Relaxed structures: Ba4Ge3O10

A uniaxial stress strained Ba4Ge3O10 along [110]. Positive strain is tensile. Indices refer to the conventional cell of the ordered crystal (I4/mmm). The atoms and the rest of the lattice relaxed, so that the only stress is the imposed one.

Ba4Ge3O10 (I4/mmm), relaxed in HSE06 (our DFT code):
{"group": "I4/mmm", "cell": {"a": 3.933, "c": 28.697}, "sites": [["Ba", "4e", 0, 0, 0.2994], ["Ba", "4e", 0, 0, 0.4327], ["Ge", "2a", 0, 0, 0], ["Ge", "4e", 0, 0, 0.1355], ["O", "4c", 0, 0.5, 0], ["O", "4e", 0, 0, 0.0674], ["O", "4e", 0, 0, 0.2004], ["O", "8g", 0, 0.5, 0.1355]]}

Ba4Ge3O10 (I4/mmm), relaxed in optPBE-vdW (VASP):
{"group": "I4/mmm", "cell": {"a": 4.001, "c": 29.037}, "sites": [["Ba", "4e", 0, 0, 0.2986], ["Ba", "4e", 0, 0, 0.4323], ["Ge", "2a", 0, 0, 0], ["Ge", "4e", 0, 0, 0.1365], ["O", "4c", 0, 0.5, 0], ["O", "4e", 0, 0, 0.068], ["O", "4e", 0, 0, 0.2022], ["O", "8g", 0, 0.5, 0.1366]]}

Ba4Ge3O10 (I4/mmm), relaxed in LC-ωPBE (our DFT code):
{"group": "I4/mmm", "cell": {"a": 3.911, "c": 28.588}, "sites": [["Ba", "4e", 0, 0, 0.2993], ["Ba", "4e", 0, 0, 0.4328], ["Ge", "2a", 0, 0, 0], ["Ge", "4e", 0, 0, 0.1351], ["O", "4c", 0, 0.5, 0], ["O", "4e", 0, 0, 0.0673], ["O", "4e", 0, 0, 0.2001], ["O", "8g", 0, 0.5, 0.1351]]}

Ba4Ge3O10 (I4/mmm), -1.5% uniaxial strain along [110], relaxed in HSE06 (our DFT code):
{"group": "Fmmm", "cell": {"a": 5.478, "b": 5.56, "c": 28.893}, "sites": [["Ba", "8i", 0, 0, 0.2993], ["Ba", "8i", 0, 0, 0.4327], ["Ge", "4a", 0, 0, 0], ["Ge", "8i", 0, 0, 0.1355], ["O", "8e", 0.25, 0.25, 0], ["O", "8i", 0, 0, 0.0674], ["O", "8i", 0, 0, 0.2003], ["O", "16j", 0.25, 0.25, 0.1355]]}

Ba4Ge3O10 (I4/mmm), -1.5% uniaxial strain along [110], relaxed in PBEsol (our DFT code):
{"group": "Fmmm", "cell": {"a": 5.481, "b": 5.565, "c": 28.762}, "sites": [["Ba", "8i", 0, 0, 0.2984], ["Ba", "8i", 0, 0, 0.4323], ["Ge", "4a", 0, 0, 0], ["Ge", "8i", 0, 0, 0.1363], ["O", "8e", 0.25, 0.25, 0], ["O", "8i", 0, 0, 0.0679], ["O", "8i", 0, 0, 0.2019], ["O", "16j", 0.25, 0.25, 0.1364]]}

Ba4Ge3O10 (I4/mmm), -1.5% uniaxial strain along [110], relaxed in r2SCAN (our DFT code):
{"group": "Fmmm", "cell": {"a": 5.497, "b": 5.578, "c": 28.939}, "sites": [["Ba", "8i", 0, 0, 0.2987], ["Ba", "8i", 0, 0, 0.4325], ["Ge", "4a", 0, 0, 0], ["Ge", "8i", 0, 0, 0.1357], ["O", "8e", 0.25, 0.25, 0], ["O", "8i", 0, 0, 0.0675], ["O", "8i", 0, 0, 0.2006], ["O", "16j", 0.25, 0.25, 0.1359]]}

Ba4Ge3O10 (I4/mmm), -1.5% uniaxial strain along [110], relaxed in optPBE-vdW (VASP):
{"group": "Fmmm", "cell": {"a": 5.574, "b": 5.657, "c": 29.212}, "sites": [["Ba", "8i", 0, 0, 0.2985], ["Ba", "8i", 0, 0, 0.4323], ["Ge", "4a", 0, 0, 0], ["Ge", "8i", 0, 0, 0.1365], ["O", "8e", 0.25, 0.25, 0], ["O", "8i", 0, 0, 0.068], ["O", "8i", 0, 0, 0.2021], ["O", "16j", 0.25, 0.25, 0.1366]]}

Ba4Ge3O10 (I4/mmm), -1.5% uniaxial strain along [110], relaxed in LC-ωPBE (our DFT code):
{"group": "Fmmm", "cell": {"a": 5.448, "b": 5.53, "c": 28.778}, "sites": [["Ba", "8i", 0, 0, 0.2991], ["Ba", "8i", 0, 0, 0.4327], ["Ge", "4a", 0, 0, 0], ["Ge", "8i", 0, 0, 0.1351], ["O", "8e", 0.25, 0.25, 0], ["O", "8i", 0, 0, 0.0673], ["O", "8i", 0, 0, 0.1999], ["O", "16j", 0.25, 0.25, 0.1351]]}

Ba4Ge3O10 (I4/mmm), -0.75% uniaxial strain along [110], relaxed in HSE06 (our DFT code):
{"group": "Fmmm", "cell": {"a": 5.52, "b": 5.561, "c": 28.795}, "sites": [["Ba", "8i", 0, 0, 0.2993], ["Ba", "8i", 0, 0, 0.4327], ["Ge", "4a", 0, 0, 0], ["Ge", "8i", 0, 0, 0.1355], ["O", "8e", 0.25, 0.25, 0], ["O", "8i", 0, 0, 0.0674], ["O", "8i", 0, 0, 0.2003], ["O", "16j", 0.25, 0.25, 0.1355]]}

Ba4Ge3O10 (I4/mmm), -0.75% uniaxial strain along [110], relaxed in PBEsol (our DFT code):
{"group": "Fmmm", "cell": {"a": 5.523, "b": 5.565, "c": 28.674}, "sites": [["Ba", "8i", 0, 0, 0.2985], ["Ba", "8i", 0, 0, 0.4323], ["Ge", "4a", 0, 0, 0], ["Ge", "8i", 0, 0, 0.1363], ["O", "8e", 0.25, 0.25, 0], ["O", "8i", 0, 0, 0.0679], ["O", "8i", 0, 0, 0.202], ["O", "16j", 0.25, 0.25, 0.1364]]}

Ba4Ge3O10 (I4/mmm), -0.75% uniaxial strain along [110], relaxed in r2SCAN (our DFT code):
{"group": "Fmmm", "cell": {"a": 5.539, "b": 5.579, "c": 28.844}, "sites": [["Ba", "8i", 0, 0, 0.2987], ["Ba", "8i", 0, 0, 0.4325], ["Ge", "4a", 0, 0, 0], ["Ge", "8i", 0, 0, 0.1357], ["O", "8e", 0.25, 0.25, 0], ["O", "8i", 0, 0, 0.0675], ["O", "8i", 0, 0, 0.2007], ["O", "16j", 0.25, 0.25, 0.1358]]}

Ba4Ge3O10 (I4/mmm), -0.75% uniaxial strain along [110], relaxed in optPBE-vdW (VASP):
{"group": "Fmmm", "cell": {"a": 5.617, "b": 5.658, "c": 29.121}, "sites": [["Ba", "8i", 0, 0, 0.2986], ["Ba", "8i", 0, 0, 0.4323], ["Ge", "4a", 0, 0, 0], ["Ge", "8i", 0, 0, 0.1365], ["O", "8e", 0.25, 0.25, 0], ["O", "8i", 0, 0, 0.068], ["O", "8i", 0, 0, 0.2022], ["O", "16j", 0.25, 0.25, 0.1366]]}

Ba4Ge3O10 (I4/mmm), -0.75% uniaxial strain along [110], relaxed in LC-ωPBE (our DFT code):
{"group": "Fmmm", "cell": {"a": 5.49, "b": 5.53, "c": 28.682}, "sites": [["Ba", "8i", 0, 0, 0.2992], ["Ba", "8i", 0, 0, 0.4328], ["Ge", "4a", 0, 0, 0], ["Ge", "8i", 0, 0, 0.1351], ["O", "8e", 0.25, 0.25, 0], ["O", "8i", 0, 0, 0.0673], ["O", "8i", 0, 0, 0.2], ["O", "16j", 0.25, 0.25, 0.1351]]}

Ba4Ge3O10 (I4/mmm), +0.75% uniaxial strain along [110], relaxed in HSE06 (our DFT code):
{"group": "Fmmm", "cell": {"a": 5.563, "b": 5.603, "c": 28.605}, "sites": [["Ba", "8i", 0, 0, 0.2994], ["Ba", "8i", 0, 0, 0.4327], ["Ge", "4a", 0, 0, 0], ["Ge", "8i", 0, 0, 0.1355], ["O", "8e", 0.25, 0.25, 0], ["O", "8i", 0, 0, 0.0674], ["O", "8i", 0, 0, 0.2005], ["O", "16j", 0.25, 0.25, 0.1355]]}

Ba4Ge3O10 (I4/mmm), +0.75% uniaxial strain along [110], relaxed in PBEsol (our DFT code):
{"group": "Fmmm", "cell": {"a": 5.565, "b": 5.607, "c": 28.506}, "sites": [["Ba", "8i", 0, 0, 0.2987], ["Ba", "8i", 0, 0, 0.4323], ["Ge", "4a", 0, 0, 0], ["Ge", "8i", 0, 0, 0.1363], ["O", "8e", 0.25, 0.25, 0], ["O", "8i", 0, 0, 0.0679], ["O", "8i", 0, 0, 0.2021], ["O", "16j", 0.25, 0.25, 0.1364]]}

Ba4Ge3O10 (I4/mmm), +0.75% uniaxial strain along [110], relaxed in r2SCAN (our DFT code):
{"group": "Fmmm", "cell": {"a": 5.582, "b": 5.622, "c": 28.66}, "sites": [["Ba", "8i", 0, 0, 0.2989], ["Ba", "8i", 0, 0, 0.4326], ["Ge", "4a", 0, 0, 0], ["Ge", "8i", 0, 0, 0.1357], ["O", "8e", 0.25, 0.25, 0], ["O", "8i", 0, 0, 0.0676], ["O", "8i", 0, 0, 0.2008], ["O", "16j", 0.25, 0.25, 0.1358]]}

Ba4Ge3O10 (I4/mmm), +0.75% uniaxial strain along [110], relaxed in optPBE-vdW (VASP):
{"group": "Fmmm", "cell": {"a": 5.66, "b": 5.702, "c": 28.95}, "sites": [["Ba", "8i", 0, 0, 0.2987], ["Ba", "8i", 0, 0, 0.4323], ["Ge", "4a", 0, 0, 0], ["Ge", "8i", 0, 0, 0.1365], ["O", "8e", 0.25, 0.25, 0], ["O", "8i", 0, 0, 0.068], ["O", "8i", 0, 0, 0.2023], ["O", "16j", 0.25, 0.25, 0.1366]]}

Ba4Ge3O10 (I4/mmm), +0.75% uniaxial strain along [110], relaxed in LC-ωPBE (our DFT code):
{"group": "Fmmm", "cell": {"a": 5.532, "b": 5.573, "c": 28.495}, "sites": [["Ba", "8i", 0, 0, 0.2993], ["Ba", "8i", 0, 0, 0.4328], ["Ge", "4a", 0, 0, 0], ["Ge", "8i", 0, 0, 0.1351], ["O", "8e", 0.25, 0.25, 0], ["O", "8i", 0, 0, 0.0673], ["O", "8i", 0, 0, 0.2001], ["O", "16j", 0.25, 0.25, 0.1351]]}

Ba4Ge3O10 (I4/mmm), +1.5% uniaxial strain along [110], relaxed in HSE06 (our DFT code):
{"group": "Fmmm", "cell": {"a": 5.565, "b": 5.645, "c": 28.515}, "sites": [["Ba", "8i", 0, 0, 0.2995], ["Ba", "8i", 0, 0, 0.4327], ["Ge", "4a", 0, 0, 0], ["Ge", "8i", 0, 0, 0.1355], ["O", "8e", 0.25, 0.25, 0], ["O", "8i", 0, 0, 0.0674], ["O", "8i", 0, 0, 0.2006], ["O", "16j", 0.25, 0.25, 0.1355]]}

Ba4Ge3O10 (I4/mmm), +1.5% uniaxial strain along [110], relaxed in PBEsol (our DFT code):
{"group": "Fmmm", "cell": {"a": 5.565, "b": 5.648, "c": 28.425}, "sites": [["Ba", "8i", 0, 0, 0.2988], ["Ba", "8i", 0, 0, 0.4324], ["Ge", "4a", 0, 0, 0], ["Ge", "8i", 0, 0, 0.1363], ["O", "8e", 0.25, 0.25, 0], ["O", "8i", 0, 0, 0.0679], ["O", "8i", 0, 0, 0.2022], ["O", "16j", 0.25, 0.25, 0.1364]]}

Ba4Ge3O10 (I4/mmm), +1.5% uniaxial strain along [110], relaxed in r2SCAN (our DFT code):
{"group": "Fmmm", "cell": {"a": 5.584, "b": 5.664, "c": 28.572}, "sites": [["Ba", "8i", 0, 0, 0.299], ["Ba", "8i", 0, 0, 0.4326], ["Ge", "4a", 0, 0, 0], ["Ge", "8i", 0, 0, 0.1357], ["O", "8e", 0.25, 0.25, 0], ["O", "8i", 0, 0, 0.0676], ["O", "8i", 0, 0, 0.2009], ["O", "16j", 0.25, 0.25, 0.1358]]}

Ba4Ge3O10 (I4/mmm), +1.5% uniaxial strain along [110], relaxed in optPBE-vdW (VASP):
{"group": "Fmmm", "cell": {"a": 5.662, "b": 5.744, "c": 28.867}, "sites": [["Ba", "8i", 0, 0, 0.2988], ["Ba", "8i", 0, 0, 0.4323], ["Ge", "4a", 0, 0, 0], ["Ge", "8i", 0, 0, 0.1365], ["O", "8e", 0.25, 0.25, 0], ["O", "8i", 0, 0, 0.068], ["O", "8i", 0, 0, 0.2023], ["O", "16j", 0.25, 0.25, 0.1366]]}

Ba4Ge3O10 (I4/mmm), +1.5% uniaxial strain along [110], relaxed in LC-ωPBE (our DFT code):
{"group": "Fmmm", "cell": {"a": 5.534, "b": 5.614, "c": 28.405}, "sites": [["Ba", "8i", 0, 0, 0.2994], ["Ba", "8i", 0, 0, 0.4328], ["Ge", "4a", 0, 0, 0], ["Ge", "8i", 0, 0, 0.1351], ["O", "8e", 0.25, 0.25, 0], ["O", "8i", 0, 0, 0.0673], ["O", "8i", 0, 0, 0.2002], ["O", "16j", 0.25, 0.25, 0.1351]]}

Ba4Ge3O10 (I4/mmm), +1.5% uniaxial strain along [110], other dimensions held, relaxed in HSE06 (our DFT code):
{"group": "Fmmm", "cell": {"a": 5.562, "b": 5.645, "c": 28.7}, "sites": [["Ba", "8i", 0, 0, 0.3], ["Ba", "8i", 0, 0, 0.4329], ["Ge", "4a", 0, 0, 0], ["Ge", "8i", 0, 0, 0.1352], ["O", "8e", 0.25, 0.25, 0], ["O", "8i", 0, 0, 0.0673], ["O", "8i", 0, 0, 0.2], ["O", "16j", 0.25, 0.25, 0.1352]]}

Ba4Ge3O10 (I4/mmm), +1.5% uniaxial strain along [110], other dimensions held, relaxed in PBEsol (our DFT code):
{"group": "Fmmm", "cell": {"a": 5.565, "b": 5.648, "c": 28.589}, "sites": [["Ba", "8i", 0, 0, 0.2991], ["Ba", "8i", 0, 0, 0.4325], ["Ge", "4a", 0, 0, 0], ["Ge", "8i", 0, 0, 0.1362], ["O", "8e", 0.25, 0.25, 0], ["O", "8i", 0, 0, 0.0678], ["O", "8i", 0, 0, 0.2018], ["O", "16j", 0.25, 0.25, 0.1362]]}

Ba4Ge3O10 (I4/mmm), +1.5% uniaxial strain along [110], other dimensions held, relaxed in r2SCAN (our DFT code):
{"group": "Fmmm", "cell": {"a": 5.581, "b": 5.664, "c": 28.751}, "sites": [["Ba", "8i", 0, 0, 0.2993], ["Ba", "8i", 0, 0, 0.4327], ["Ge", "4a", 0, 0, 0], ["Ge", "8i", 0, 0, 0.1355], ["O", "8e", 0.25, 0.25, 0], ["O", "8i", 0, 0, 0.0674], ["O", "8i", 0, 0, 0.2004], ["O", "16j", 0.25, 0.25, 0.1356]]}

Ba4Ge3O10 (I4/mmm), +1.5% uniaxial strain along [110], other dimensions held, relaxed in optPBE-vdW (VASP):
{"group": "Fmmm", "cell": {"a": 5.659, "b": 5.744, "c": 29.046}, "sites": [["Ba", "8i", 0, 0, 0.2991], ["Ba", "8i", 0, 0, 0.4324], ["Ge", "4a", 0, 0, 0], ["Ge", "8i", 0, 0, 0.1364], ["O", "8e", 0.25, 0.25, 0], ["O", "8i", 0, 0, 0.0679], ["O", "8i", 0, 0, 0.202], ["O", "16j", 0.25, 0.25, 0.1365]]}

Ba4Ge3O10 (I4/mmm), +1.5% uniaxial strain along [110], other dimensions held, relaxed in LC-ωPBE (our DFT code):
{"group": "Fmmm", "cell": {"a": 5.531, "b": 5.614, "c": 28.588}, "sites": [["Ba", "8i", 0, 0, 0.2999], ["Ba", "8i", 0, 0, 0.4329], ["Ge", "4a", 0, 0, 0], ["Ge", "8i", 0, 0, 0.1348], ["O", "8e", 0.25, 0.25, 0], ["O", "8i", 0, 0, 0.0671], ["O", "8i", 0, 0, 0.1996], ["O", "16j", 0.25, 0.25, 0.1348]]}
